Relaxed structures: MgHN

In MgHN, a fraction x of the Mg atoms was replaced by Ca. Every composition used one cell of 12 atoms with 4 of these sites, and the atoms and the lattice relaxed.

MgHN (Ama2), relaxed in SOGGA (VASP):
{"group": "Ama2", "cell": {"a": 5.549, "b": 4.543, "c": 4.494}, "sites": [["H", "4b", 0.25, 0.4392, 0.0601], ["Mg", "4a", 0, 0, 0.0022], ["N", "4b", 0.25, 0.2745, 0.2242]]}

MgHN (Ama2), relaxed in r2SCAN+rVV10 (our DFT code):
{"group": "Ama2", "cell": {"a": 5.525, "b": 4.56, "c": 4.517}, "sites": [["H", "4b", 0.25, 0.4336, 0.0629], ["Mg", "4a", 0, 0, 0.9996], ["N", "4b", 0.25, 0.2725, 0.2241]]}

MgHN (Ama2), relaxed in PBEsol+D3(BJ) (SIESTA):
{"group": "Ama2", "cell": {"a": 5.566, "b": 4.523, "c": 4.438}, "sites": [["H", "4b", 0.25, 0.4426, 0.0565], ["Mg", "4a", 0, 0, 0.0045], ["N", "4b", 0.25, 0.275, 0.2255]]}

CaMg3H4N4 (P2), relaxed in r2SCAN (our DFT code):
{"group": "P2", "cell": {"a": 4.807, "b": 4.546, "c": 5.776, "beta": 93.1}, "sites": [["Ca", "1a", 0, 0.968, 0], ["H", "2e", 0.0736, 0.4438, 0.2537], ["H", "2e", 0.4378, 0.9332, 0.7375], ["Mg", "1b", 0, 0.012, 0.5], ["Mg", "1c", 0.5, 0.4933, 0], ["Mg", "1d", 0.5, 0.5086, 0.5], ["N", "2e", 0.232, 0.2896, 0.2585], ["N", "2e", 0.2883, 0.7693, 0.7318]]}

CaMg3H4N4 (P2), relaxed in AM05 (VASP):
{"group": "P2", "cell": {"a": 4.761, "b": 4.575, "c": 5.789, "beta": 92.53}, "sites": [["Ca", "1a", 0, 0.9742, 0], ["H", "2e", 0.0697, 0.4443, 0.2566], ["H", "2e", 0.4413, 0.9338, 0.7363], ["Mg", "1b", 0, 0.0075, 0.5], ["Mg", "1c", 0.5, 0.4945, 0], ["Mg", "1d", 0.5, 0.5058, 0.5], ["N", "2e", 0.2313, 0.2886, 0.259], ["N", "2e", 0.2884, 0.7691, 0.7329]]}

CaMg3H4N4 (P2), relaxed in SOGGA (VASP):
{"group": "P2", "cell": {"a": 4.795, "b": 4.465, "c": 5.783, "beta": 93.32}, "sites": [["Ca", "1a", 0, 0.9619, 0], ["H", "2e", 0.066, 0.447, 0.2542], ["H", "2e", 0.4438, 0.938, 0.7372], ["Mg", "1b", 0, 0.0092, 0.5], ["Mg", "1c", 0.5, 0.4884, 0], ["Mg", "1d", 0.5, 0.5059, 0.5], ["N", "2e", 0.2285, 0.2891, 0.2572], ["N", "2e", 0.2903, 0.77, 0.7326]]}

CaMg3H4N4 (P2), relaxed in r2SCAN+rVV10 (our DFT code):
{"group": "P2", "cell": {"a": 4.838, "b": 4.468, "c": 5.769, "beta": 93.65}, "sites": [["Ca", "1a", 0, 0.9589, 0], ["H", "2e", 0.0715, 0.4456, 0.2517], ["H", "2e", 0.4388, 0.9361, 0.7382], ["Mg", "1b", 0, 0.0135, 0.5], ["Mg", "1c", 0.5, 0.4891, 0], ["Mg", "1d", 0.5, 0.5089, 0.5], ["N", "2e", 0.2304, 0.29, 0.2571], ["N", "2e", 0.2894, 0.7699, 0.7314]]}

CaMgH2N2 (Pnnm), unstable to distortion according to a learned potential, relaxed in PBEsol (our DFT code):
{"group": "Pnnm", "cell": {"a": 5.328, "b": 5.998, "c": 3.489}, "sites": [["Ca", "2b", 0, 0, 0.5], ["H", "4g", 0.0506, 0.25, 0], ["Mg", "2d", 0, 0.5, 0.5], ["N", "4g", 0.1441, 0.729, 0]]}

CaMgH2N2 (Pnnm), unstable to distortion according to a learned potential, relaxed in r2SCAN (our DFT code):
{"group": "Pnnm", "cell": {"a": 5.396, "b": 6.02, "c": 3.485}, "sites": [["Ca", "2b", 0, 0, 0.5], ["H", "4g", 0.046, 0.2525, 0], ["Mg", "2d", 0, 0.5, 0.5], ["N", "4g", 0.1433, 0.7265, 0]]}

CaMgH2N2 (Pnnm), unstable to distortion according to a learned potential, relaxed in SOGGA (VASP):
{"group": "Pnnm", "cell": {"a": 5.313, "b": 5.992, "c": 3.483}, "sites": [["Ca", "2b", 0, 0, 0.5], ["H", "4g", 0.0529, 0.2503, 0], ["Mg", "2d", 0, 0.5, 0.5], ["N", "4g", 0.1432, 0.7287, 0]]}

CaHN (Ama2), relaxed in HSE06 (our DFT code):
{"group": "Ama2", "cell": {"a": 6.314, "b": 5.602, "c": 3.739}, "sites": [["Ca", "4a", 0, 0, 0.0954], ["H", "4b", 0.25, 0.0238, 0.5956], ["N", "4b", 0.25, 0.34, 0.0956]]}

CaHN (Ama2), relaxed in PBEsol (our DFT code):
{"group": "Ama2", "cell": {"a": 6.273, "b": 5.542, "c": 3.708}, "sites": [["Ca", "4a", 0, 0, 0.0956], ["H", "4b", 0.25, 0.0293, 0.5955], ["N", "4b", 0.25, 0.3405, 0.0955]]}

CaHN (Ama2), relaxed in r2SCAN (our DFT code):
{"group": "Ama2", "cell": {"a": 6.303, "b": 5.609, "c": 3.731}, "sites": [["Ca", "4a", 0, 0, 0.0954], ["H", "4b", 0.25, 0.024, 0.5956], ["N", "4b", 0.25, 0.34, 0.0956]]}

CaHN (started in Ama2), relaxed in SOGGA (VASP):
{"group": "Cmcm", "cell": {"a": 3.705, "b": 5.531, "c": 6.271}, "sites": [["Ca", "4b", 0, 0.5, 0], ["H", "4c", 0, 0.0312, 0.25], ["N", "4c", 0, 0.1586, 0.75]]}

CaHN (started in Ama2), relaxed in r2SCAN+rVV10 (our DFT code):
{"group": "Cmcm", "cell": {"a": 3.719, "b": 5.586, "c": 6.282}, "sites": [["Ca", "4b", 0, 0.5, 0], ["H", "4c", 0, 0.0256, 0.25], ["N", "4c", 0, 0.1594, 0.75]]}

CaHN (started in Ama2), relaxed in PBEsol+D3(BJ) (SIESTA):
{"group": "Cmcm", "cell": {"a": 3.65, "b": 5.472, "c": 6.215}, "sites": [["Ca", "4b", 0, 0.5, 0], ["H", "4c", 0, 0.0389, 0.25], ["N", "4c", 0, 0.1556, 0.75]]}
